Relaxed structures: InGaAsSb

Biaxial strain was applied to InGaAsSb in the (0001) plane. Positive strain is tensile. Indices refer to the conventional cell of the ordered crystal (R3m). The atoms and the rest of the lattice relaxed, so that the only stress is the imposed one.

InGaAsSb (R3m), -1.5% biaxial strain in the (0001) plane, relaxed in LDA (VASP):
{"group": "R3m", "cell": {"a": 4.204, "c": 21.366}, "sites": [["As", "3a", 0, 0, 0.8709], ["Ga", "3a", 0, 0, 0.5045], ["In", "3a", 0, 0, 0.9927], ["Sb", "3a", 0, 0, 0.3819]]}

InGaAsSb (R3m), +1.5% biaxial strain in the (0001) plane, relaxed in LDA (VASP):
{"group": "R3m", "cell": {"a": 4.333, "c": 20.966}, "sites": [["As", "3a", 0, 0, 0.8701], ["Ga", "3a", 0, 0, 0.5052], ["In", "3a", 0, 0, 0.9946], ["Sb", "3a", 0, 0, 0.3801]]}

InGaAsSb (R3m), +3% biaxial strain in the (0001) plane, relaxed in LDA (VASP):
{"group": "R3m", "cell": {"a": 4.397, "c": 20.777}, "sites": [["As", "3a", 0, 0, 0.1303], ["Ga", "3a", 0, 0, 0.4945], ["In", "3a", 0, 0, 0.0045], ["Sb", "3a", 0, 0, 0.6207]]}

InGaAsSb (R3m), +3% biaxial strain in the (0001) plane, other dimensions held, relaxed in LDA (VASP):
{"group": "R3m", "cell": {"a": 4.397, "c": 21.16}, "sites": [["As", "3a", 0, 0, 0.1296], ["Ga", "3a", 0, 0, 0.4951], ["In", "3a", 0, 0, 0.005], ["Sb", "3a", 0, 0, 0.6204]]}
